Relaxed structures: Sn2Ge5Si

A uniaxial stress strained Sn2Ge5Si along [0001]. Positive strain is tensile. Indices refer to the conventional cell of the ordered crystal (P3m1). The atoms and the rest of the lattice relaxed, so that the only stress is the imposed one.

Sn2Ge5Si (P3m1), relaxed in r2SCAN (our DFT code):
{"group": "P3m1", "cell": {"a": 4.152, "c": 13.63}, "sites": [["Ge", "1a", 0, 0, 0.0932], ["Ge", "1a", 0, 0, 0.5979], ["Ge", "1b", "1/3", "2/3", 0.1508], ["Ge", "1b", "1/3", "2/3", 0.332], ["Ge", "1c", "2/3", "1/3", 0.6546], ["Si", "1a", 0, 0, 0.9174], ["Sn", "1a", 0, 0, 0.4037], ["Sn", "1c", "2/3", "1/3", 0.8504]]}

Sn2Ge5Si (P3m1), relaxed in PBEsol (our DFT code):
{"group": "P3m1", "cell": {"a": 4.148, "c": 13.587}, "sites": [["Ge", "1a", 0, 0, 0.0938], ["Ge", "1a", 0, 0, 0.5985], ["Ge", "1b", "1/3", "2/3", 0.1498], ["Ge", "1b", "1/3", "2/3", 0.3314], ["Ge", "1c", "2/3", "1/3", 0.6544], ["Si", "1a", 0, 0, 0.9175], ["Sn", "1a", 0, 0, 0.4042], ["Sn", "1c", "2/3", "1/3", 0.8504]]}

Sn2Ge5Si (P3m1), relaxed in AM05 (VASP):
{"group": "P3m1", "cell": {"a": 4.168, "c": 13.643}, "sites": [["Ge", "1a", 0, 0, 0.0937], ["Ge", "1a", 0, 0, 0.5984], ["Ge", "1b", "1/3", "2/3", 0.1499], ["Ge", "1b", "1/3", "2/3", 0.3317], ["Ge", "1c", "2/3", "1/3", 0.6545], ["Si", "1a", 0, 0, 0.9174], ["Sn", "1a", 0, 0, 0.4041], ["Sn", "1c", "2/3", "1/3", 0.8505]]}

Sn2Ge5Si (P3m1), relaxed in optPBE-vdW (VASP):
{"group": "P3m1", "cell": {"a": 4.221, "c": 13.841}, "sites": [["Ge", "1a", 0, 0, 0.0931], ["Ge", "1a", 0, 0, 0.5984], ["Ge", "1b", "1/3", "2/3", 0.1497], ["Ge", "1b", "1/3", "2/3", 0.3313], ["Ge", "1c", "2/3", "1/3", 0.655], ["Si", "1a", 0, 0, 0.9175], ["Sn", "1a", 0, 0, 0.4039], ["Sn", "1c", "2/3", "1/3", 0.8511]]}

Sn2Ge5Si (P3m1), relaxed in HISS (our DFT code):
{"group": "P3m1", "cell": {"a": 4.12, "c": 13.566}, "sites": [["Ge", "1a", 0, 0, 0.0934], ["Ge", "1a", 0, 0, 0.597], ["Ge", "1b", "1/3", "2/3", 0.1514], ["Ge", "1b", "1/3", "2/3", 0.3326], ["Ge", "1c", "2/3", "1/3", 0.655], ["Si", "1a", 0, 0, 0.9172], ["Sn", "1a", 0, 0, 0.4033], ["Sn", "1c", "2/3", "1/3", 0.8503]]}

Sn2Ge5Si (P3m1), relaxed in LDA (CP2K):
{"group": "P3m1", "cell": {"a": 4.087, "c": 13.395}, "sites": [["Ge", "1a", 0, 0, 0.0937], ["Ge", "1a", 0, 0, 0.5978], ["Ge", "1b", "1/3", "2/3", 0.1507], ["Ge", "1b", "1/3", "2/3", 0.3325], ["Ge", "1c", "2/3", "1/3", 0.6544], ["Si", "1a", 0, 0, 0.917], ["Sn", "1a", 0, 0, 0.4039], ["Sn", "1c", "2/3", "1/3", 0.8501]]}

Sn2Ge5Si (P3m1), -3% uniaxial strain along [0001], relaxed in r2SCAN (our DFT code):
{"group": "P3m1", "cell": {"a": 4.177, "c": 13.221}, "sites": [["Ge", "1a", 0, 0, 0.0948], ["Ge", "1a", 0, 0, 0.5995], ["Ge", "1b", "1/3", "2/3", 0.1491], ["Ge", "1b", "1/3", "2/3", 0.3334], ["Ge", "1c", "2/3", "1/3", 0.653], ["Si", "1a", 0, 0, 0.916], ["Sn", "1a", 0, 0, 0.4027], ["Sn", "1c", "2/3", "1/3", 0.8516]]}

Sn2Ge5Si (P3m1), -3% uniaxial strain along [0001], relaxed in PBEsol (our DFT code):
{"group": "P3m1", "cell": {"a": 4.172, "c": 13.18}, "sites": [["Ge", "1a", 0, 0, 0.0951], ["Ge", "1a", 0, 0, 0.5999], ["Ge", "1b", "1/3", "2/3", 0.1485], ["Ge", "1b", "1/3", "2/3", 0.3334], ["Ge", "1c", "2/3", "1/3", 0.6528], ["Si", "1a", 0, 0, 0.9157], ["Sn", "1a", 0, 0, 0.4029], ["Sn", "1c", "2/3", "1/3", 0.8517]]}

Sn2Ge5Si (P3m1), -3% uniaxial strain along [0001], relaxed in AM05 (VASP):
{"group": "P3m1", "cell": {"a": 4.192, "c": 13.234}, "sites": [["Ge", "1a", 0, 0, 0.095], ["Ge", "1a", 0, 0, 0.5997], ["Ge", "1b", "1/3", "2/3", 0.1486], ["Ge", "1b", "1/3", "2/3", 0.3337], ["Ge", "1c", "2/3", "1/3", 0.6529], ["Si", "1a", 0, 0, 0.9156], ["Sn", "1a", 0, 0, 0.4028], ["Sn", "1c", "2/3", "1/3", 0.8517]]}

Sn2Ge5Si (P3m1), -3% uniaxial strain along [0001], relaxed in HISS (our DFT code):
{"group": "P3m1", "cell": {"a": 4.136, "c": 13.158}, "sites": [["Ge", "1a", 0, 0, 0.0941], ["Ge", "1a", 0, 0, 0.598], ["Ge", "1b", "1/3", "2/3", 0.1503], ["Ge", "1b", "1/3", "2/3", 0.3339], ["Ge", "1c", "2/3", "1/3", 0.6541], ["Si", "1a", 0, 0, 0.9157], ["Sn", "1a", 0, 0, 0.4024], ["Sn", "1c", "2/3", "1/3", 0.8515]]}

Sn2Ge5Si (P3m1), -1.5% uniaxial strain along [0001], relaxed in r2SCAN (our DFT code):
{"group": "P3m1", "cell": {"a": 4.165, "c": 13.425}, "sites": [["Ge", "1a", 0, 0, 0.0941], ["Ge", "1a", 0, 0, 0.5986], ["Ge", "1b", "1/3", "2/3", 0.1499], ["Ge", "1b", "1/3", "2/3", 0.3326], ["Ge", "1c", "2/3", "1/3", 0.6539], ["Si", "1a", 0, 0, 0.9168], ["Sn", "1a", 0, 0, 0.4032], ["Sn", "1c", "2/3", "1/3", 0.851]]}

Sn2Ge5Si (P3m1), -1.5% uniaxial strain along [0001], relaxed in PBEsol (our DFT code):
{"group": "P3m1", "cell": {"a": 4.161, "c": 13.383}, "sites": [["Ge", "1a", 0, 0, 0.0945], ["Ge", "1a", 0, 0, 0.5992], ["Ge", "1b", "1/3", "2/3", 0.1492], ["Ge", "1b", "1/3", "2/3", 0.3325], ["Ge", "1c", "2/3", "1/3", 0.6536], ["Si", "1a", 0, 0, 0.9166], ["Sn", "1a", 0, 0, 0.4035], ["Sn", "1c", "2/3", "1/3", 0.851]]}

Sn2Ge5Si (P3m1), -1.5% uniaxial strain along [0001], relaxed in AM05 (VASP):
{"group": "P3m1", "cell": {"a": 4.18, "c": 13.439}, "sites": [["Ge", "1a", 0, 0, 0.0944], ["Ge", "1a", 0, 0, 0.599], ["Ge", "1b", "1/3", "2/3", 0.1492], ["Ge", "1b", "1/3", "2/3", 0.3328], ["Ge", "1c", "2/3", "1/3", 0.6537], ["Si", "1a", 0, 0, 0.9165], ["Sn", "1a", 0, 0, 0.4034], ["Sn", "1c", "2/3", "1/3", 0.8511]]}

Sn2Ge5Si (P3m1), -1.5% uniaxial strain along [0001], relaxed in HISS (our DFT code):
{"group": "P3m1", "cell": {"a": 4.13, "c": 13.362}, "sites": [["Ge", "1a", 0, 0, 0.0939], ["Ge", "1a", 0, 0, 0.5975], ["Ge", "1b", "1/3", "2/3", 0.1508], ["Ge", "1b", "1/3", "2/3", 0.3333], ["Ge", "1c", "2/3", "1/3", 0.6543], ["Si", "1a", 0, 0, 0.9165], ["Sn", "1a", 0, 0, 0.4028], ["Sn", "1c", "2/3", "1/3", 0.8509]]}

Sn2Ge5Si (P3m1), +1.5% uniaxial strain along [0001], relaxed in r2SCAN (our DFT code):
{"group": "P3m1", "cell": {"a": 4.144, "c": 13.834}, "sites": [["Ge", "1a", 0, 0, 0.0927], ["Ge", "1a", 0, 0, 0.5974], ["Ge", "1b", "1/3", "2/3", 0.1512], ["Ge", "1b", "1/3", "2/3", 0.3313], ["Ge", "1c", "2/3", "1/3", 0.6551], ["Si", "1a", 0, 0, 0.9181], ["Sn", "1a", 0, 0, 0.4041], ["Sn", "1c", "2/3", "1/3", 0.85]]}

Sn2Ge5Si (P3m1), +1.5% uniaxial strain along [0001], relaxed in PBEsol (our DFT code):
{"group": "P3m1", "cell": {"a": 4.138, "c": 13.791}, "sites": [["Ge", "1a", 0, 0, 0.0932], ["Ge", "1a", 0, 0, 0.598], ["Ge", "1b", "1/3", "2/3", 0.1503], ["Ge", "1b", "1/3", "2/3", 0.3306], ["Ge", "1c", "2/3", "1/3", 0.655], ["Si", "1a", 0, 0, 0.9182], ["Sn", "1a", 0, 0, 0.4046], ["Sn", "1c", "2/3", "1/3", 0.85]]}

Sn2Ge5Si (P3m1), +1.5% uniaxial strain along [0001], relaxed in AM05 (VASP):
{"group": "P3m1", "cell": {"a": 4.158, "c": 13.848}, "sites": [["Ge", "1a", 0, 0, 0.0931], ["Ge", "1a", 0, 0, 0.5979], ["Ge", "1b", "1/3", "2/3", 0.1503], ["Ge", "1b", "1/3", "2/3", 0.3309], ["Ge", "1c", "2/3", "1/3", 0.6551], ["Si", "1a", 0, 0, 0.9181], ["Sn", "1a", 0, 0, 0.4045], ["Sn", "1c", "2/3", "1/3", 0.8501]]}

Sn2Ge5Si (P3m1), +1.5% uniaxial strain along [0001], relaxed in HISS (our DFT code):
{"group": "P3m1", "cell": {"a": 4.112, "c": 13.769}, "sites": [["Ge", "1a", 0, 0, 0.093], ["Ge", "1a", 0, 0, 0.5966], ["Ge", "1b", "1/3", "2/3", 0.1517], ["Ge", "1b", "1/3", "2/3", 0.3318], ["Ge", "1c", "2/3", "1/3", 0.6555], ["Si", "1a", 0, 0, 0.9179], ["Sn", "1a", 0, 0, 0.4037], ["Sn", "1c", "2/3", "1/3", 0.85]]}

Sn2Ge5Si (P3m1), +3% uniaxial strain along [0001], relaxed in r2SCAN (our DFT code):
{"group": "P3m1", "cell": {"a": 4.136, "c": 14.039}, "sites": [["Ge", "1a", 0, 0, 0.0923], ["Ge", "1a", 0, 0, 0.597], ["Ge", "1b", "1/3", "2/3", 0.1516], ["Ge", "1b", "1/3", "2/3", 0.3306], ["Ge", "1c", "2/3", "1/3", 0.6556], ["Si", "1a", 0, 0, 0.9188], ["Sn", "1a", 0, 0, 0.4043], ["Sn", "1c", "2/3", "1/3", 0.8497]]}

Sn2Ge5Si (P3m1), +3% uniaxial strain along [0001], relaxed in PBEsol (our DFT code):
{"group": "P3m1", "cell": {"a": 4.124, "c": 13.995}, "sites": [["Ge", "1a", 0, 0, 0.092], ["Ge", "1a", 0, 0, 0.5974], ["Ge", "1b", "1/3", "2/3", 0.1511], ["Ge", "1b", "1/3", "2/3", 0.3302], ["Ge", "1c", "2/3", "1/3", 0.6557], ["Si", "1a", 0, 0, 0.9187], ["Sn", "1a", 0, 0, 0.4054], ["Sn", "1c", "2/3", "1/3", 0.8496]]}

Sn2Ge5Si (P3m1), +3% uniaxial strain along [0001], relaxed in AM05 (VASP):
{"group": "P3m1", "cell": {"a": 4.145, "c": 14.053}, "sites": [["Ge", "1a", 0, 0, 0.092], ["Ge", "1a", 0, 0, 0.5973], ["Ge", "1b", "1/3", "2/3", 0.1511], ["Ge", "1b", "1/3", "2/3", 0.3305], ["Ge", "1c", "2/3", "1/3", 0.6557], ["Si", "1a", 0, 0, 0.9186], ["Sn", "1a", 0, 0, 0.4051], ["Sn", "1c", "2/3", "1/3", 0.8497]]}

Sn2Ge5Si (P3m1), +3% uniaxial strain along [0001], relaxed in optPBE-vdW (VASP):
{"group": "P3m1", "cell": {"a": 4.204, "c": 14.256}, "sites": [["Ge", "1a", 0, 0, 0.092], ["Ge", "1a", 0, 0, 0.5974], ["Ge", "1b", "1/3", "2/3", 0.1505], ["Ge", "1b", "1/3", "2/3", 0.3301], ["Ge", "1c", "2/3", "1/3", 0.656], ["Si", "1a", 0, 0, 0.9188], ["Sn", "1a", 0, 0, 0.4046], ["Sn", "1c", "2/3", "1/3", 0.8505]]}

Sn2Ge5Si (P3m1), +3% uniaxial strain along [0001], relaxed in HISS (our DFT code):
{"group": "P3m1", "cell": {"a": 4.104, "c": 13.972}, "sites": [["Ge", "1a", 0, 0, 0.0925], ["Ge", "1a", 0, 0, 0.5964], ["Ge", "1b", "1/3", "2/3", 0.1519], ["Ge", "1b", "1/3", "2/3", 0.3309], ["Ge", "1c", "2/3", "1/3", 0.6559], ["Si", "1a", 0, 0, 0.9186], ["Sn", "1a", 0, 0, 0.4042], ["Sn", "1c", "2/3", "1/3", 0.8496]]}

Sn2Ge5Si (P3m1), +3% uniaxial strain along [0001], relaxed in LDA (CP2K):
{"group": "P3m1", "cell": {"a": 4.065, "c": 13.796}, "sites": [["Ge", "1a", 0, 0, 0.0924], ["Ge", "1a", 0, 0, 0.5967], ["Ge", "1b", "1/3", "2/3", 0.1517], ["Ge", "1b", "1/3", "2/3", 0.331], ["Ge", "1c", "2/3", "1/3", 0.6556], ["Si", "1a", 0, 0, 0.9183], ["Sn", "1a", 0, 0, 0.4048], ["Sn", "1c", "2/3", "1/3", 0.8495]]}

Sn2Ge5Si (P3m1), +3% uniaxial strain along [0001], other dimensions held, relaxed in r2SCAN (our DFT code):
{"group": "P3m1", "cell": {"a": 4.153, "c": 14.039}, "sites": [["Ge", "1a", 0, 0, 0.0923], ["Ge", "1a", 0, 0, 0.5971], ["Ge", "1b", "1/3", "2/3", 0.1515], ["Ge", "1b", "1/3", "2/3", 0.3308], ["Ge", "1c", "2/3", "1/3", 0.6555], ["Si", "1a", 0, 0, 0.9186], ["Sn", "1a", 0, 0, 0.4041], ["Sn", "1c", "2/3", "1/3", 0.85]]}

Sn2Ge5Si (P3m1), +3% uniaxial strain along [0001], other dimensions held, relaxed in PBEsol (our DFT code):
{"group": "P3m1", "cell": {"a": 4.148, "c": 13.995}, "sites": [["Ge", "1a", 0, 0, 0.0925], ["Ge", "1a", 0, 0, 0.5975], ["Ge", "1b", "1/3", "2/3", 0.1508], ["Ge", "1b", "1/3", "2/3", 0.3303], ["Ge", "1c", "2/3", "1/3", 0.6555], ["Si", "1a", 0, 0, 0.9186], ["Sn", "1a", 0, 0, 0.4048], ["Sn", "1c", "2/3", "1/3", 0.85]]}

Sn2Ge5Si (P3m1), +3% uniaxial strain along [0001], other dimensions held, relaxed in AM05 (VASP):
{"group": "P3m1", "cell": {"a": 4.168, "c": 14.053}, "sites": [["Ge", "1a", 0, 0, 0.0925], ["Ge", "1a", 0, 0, 0.5974], ["Ge", "1b", "1/3", "2/3", 0.1508], ["Ge", "1b", "1/3", "2/3", 0.3306], ["Ge", "1c", "2/3", "1/3", 0.6556], ["Si", "1a", 0, 0, 0.9185], ["Sn", "1a", 0, 0, 0.4046], ["Sn", "1c", "2/3", "1/3", 0.8501]]}

Sn2Ge5Si (P3m1), +3% uniaxial strain along [0001], other dimensions held, relaxed in HISS (our DFT code):
{"group": "P3m1", "cell": {"a": 4.12, "c": 13.972}, "sites": [["Ge", "1a", 0, 0, 0.0926], ["Ge", "1a", 0, 0, 0.5963], ["Ge", "1b", "1/3", "2/3", 0.1519], ["Ge", "1b", "1/3", "2/3", 0.3312], ["Ge", "1c", "2/3", "1/3", 0.6559], ["Si", "1a", 0, 0, 0.9184], ["Sn", "1a", 0, 0, 0.4039], ["Sn", "1c", "2/3", "1/3", 0.8499]]}
